Relaxed structures: PbMgSSe

Films of PbMgSSe with (11-20) faces were cut to different thicknesses. Each has the bulk's composition, and bare surfaces. The in-plane lattice was held at the bulk's, and all atoms relaxed.

The (11-20) surface of PbMgSSe (R3m), 4.0 Å film, relaxed in PBEsol (Quantum ESPRESSO):
8
Lattice="7.0467 -0.0012 0 -2.2506 6.522 0 0 0 14.9918" pbc="T T F"
Se 3.733 4.577 6.428
Pb 3.5 0.04 6.5
S 1.032 1.926 6.643
Mg -1.072 3.238 7.273
Mg -2.197 6.499 7.719
S -0.093 5.187 8.349
Pb 2.375 3.301 8.491
Se 4.859 1.316 8.564

The (11-20) surface of PbMgSSe (R3m), 6.0 Å film, relaxed in PBEsol (Quantum ESPRESSO):
12
Lattice="7.0467 -0.0012 0 -2.2506 6.522 0 0 0 16.9836" pbc="T T F"
Pb 2.926 0.118 6.345
Se 4.247 4.81 6.358
S 0.912 1.719 6.711
Mg -1.029 3.161 6.932
Se 4.684 1.299 8.492
Pb 2.648 3.519 8.492
S 0.082 5.006 8.492
Mg -2.195 6.426 8.492
Mg -1.029 3.161 10.052
S 0.912 1.719 10.273
Pb 2.926 0.118 10.639
Se 4.247 4.81 10.626

The (11-20) surface of PbMgSSe (R3m), 8.0 Å film, relaxed in PBEsol (Quantum ESPRESSO):
16
Lattice="7.0467 -0.0012 0 -2.2506 6.522 0 0 0 18.9754" pbc="T T F"
Se 3.798 4.628 6.143
Pb 3.463 0.082 6.291
S 0.959 1.798 6.332
Mg -1.048 3.27 6.914
Mg -2.22 6.463 7.606
Pb 2.361 3.268 8.199
S -0.064 5.149 8.157
Se 4.889 1.427 8.332
Se 3.763 4.688 10.644
Pb 3.486 0.007 10.777
S 1.061 1.888 10.818
Mg -1.094 3.202 11.37
Mg 0.077 0.009 12.061
S -0.166 5.059 12.644
Pb 2.338 3.343 12.684
Se 4.923 1.367 12.833
